Crystal record: SnMnO4 (P21/c)

This crystal was built from TiMnO4 (P21/c) by replacing Ti by Sn.

We optimised the atoms and lattice with plane-wave r2SCAN in VASP, keeping the symmetry. We then ran the hybrid HSE06 (VASP) on the result. For comparison we relaxed it with PBEsol (VASP) and the machine-learned potential MACE-MPA-0.

Computing times, on virtual CPUs of a shared Intel Xeon server
Method | k-points | One run
r2SCAN (VASP) | 5×6×5 | not given
PBEsol (VASP) | 5×6×5 | not given
LMBJ (VASP) | 5×6×5 | not given
HSE06 (VASP) | 3×3×3 | not given
MACE-MPA-0 | n/a | under 1 s on 1 CPU
PBEsol+DMFT (w2dynamics) | 8×8×8 | 12 min on 8 CPUs
One run is the wall time to compute the 12-atom cell from scratch, at fixed geometry with those k-points, plus any analysis of its bands, orbitals and charges, which differs between methods. DMFT's k-points and times are for primitive cells, which can have fewer atoms, and one run covers its bands and all the iterations of its loop.

The formation energy's elemental references include antiferromagnetic fcc Mn. Bulk SnMnO4 was computed with one antiparallel order, which can lower its symmetry. At its relaxed geometry under PBEsol, the parallel order ends about 45 meV per magnetic atom higher, and no other order was tried.

{"space_group": "P21/c (No. 14)", "abc_angstrom": [5.45, 4.613, 5.469], "angles": [90, 111.81, 90], "sites": [["O", "4e", 0.1357, 0.2076, 0.3288], ["O", "4e", 0.3362, 0.8315, 0.1307], ["Sn", "2d", 0.5, 0, 0.5], ["Mn", "2a", 0, 0, 0]]}

Mn has 6 O at 1.87 to 1.94 Å; Sn has 6 O at 2.03 to 2.09 Å.

Property | Method and value
Band gap (eV) | r2SCAN gives 1.39, HSE06 gives 2.51, PBEsol gives 0.90
Formation energy (eV/atom) | r2SCAN gives −1.917, PBEsol gives −1.719
Volume per atom (Å³) | r2SCAN gives 10.64, PBEsol gives 10.60, MACE-MPA-0 gives 11.17
Bulk modulus (GPa) | MACE-MPA-0 gives 158
Harmonic-mean electron mass (m_e) | r2SCAN gives 0.940
Harmonic-mean hole mass (m_e) | r2SCAN gives 1.68

In r2SCAN the gap is indirect; the valence edge is mainly O p; the conduction edge is mainly Mn d. Dynamical mean-field theory (PBEsol+DMFT in w2dynamics; U = 6.8 eV and J = 0.76 eV on Mn d; a static U of 8 eV on O p) describes the paramagnet at 600 K. Such results depend on U and J, and a gap is typically 0.6 eV off. The paramagnet is an insulator, whose states are 57% Mn d just below the gap and 76% just above. It has a gap of about 2.1 eV and unscreened d moments of up to 3.0 μB.

At 0 K, MACE-MPA-0 finds no imaginary vibration in a supercell of 24 atoms.